Mn6FeNi (Pm-3)

This crystal was built from V6FeNi (Pm-3) by replacing V by Mn.

Method
Structure relaxed by PBE in a DFT program. Relaxed separately: the machine-learned potential SevenNet-l3i5.

Computing times, on virtual CPUs of a shared Intel Xeon (Granite Rapids) server
Method | k-points | One run
PBE | 8×8×8 | 46 s on 1 CPU
r2SCAN | 8×8×8 | 49 s on 1 CPU
SevenNet-l3i5 | n/a | 1 s on 1 CPU
One run is the wall time to compute the 8-atom cell from scratch, at fixed geometry with those k-points, plus any analysis of its bands, orbitals and charges, which differs between methods.

The properties listed below are for a state without spin. A further run found that under PBEsol, which tends to favour moments less than PBE does, a magnetic state lies lower, so the missing moment very likely comes from the set-up. The formation energy's elemental references include antiferromagnetic fcc Mn. The density of states is a broadened average over interpolated bands, and can be 20% or more from the value at the Fermi level itself. A review of the runs doubts the density of states, as the average over energy may be far from the value at the Fermi level itself, and can even change the other way.

Structure
The crystal is cubic (Pm-3). Its primitive cell in POSCAR format:
Mn6FeNi
1.0
4.4075 0 0
0 4.4075 0
0 0 4.4075
Mn Fe Ni
6 1 1
Direct
0 0.5 0.7487
0.5 0.2513 0
0.7487 0 0.5
0 0.5 0.2513
0.5 0.7487 0
0.2513 0 0.5
0.5 0.5 0.5
0 0 0

Properties
Property | PBE | SevenNet-l3i5
Formation energy (eV/atom) | 0.048 | −0.015
Volume per atom (Å³) | 10.70 | 11.30
Bulk modulus (GPa) | n/a | 215
Density of states at E_F (states/eV per atom) | 1.42 | n/a

It has no band gap in PBE, and the states at the Fermi level are mainly Mn d.

Stability
At 0 K, SevenNet-l3i5 finds it unstable, with imaginary vibration in a supercell of 64 atoms (down to 70i cm⁻¹). In PBE it is unstable against its elements, as long as it has no moment.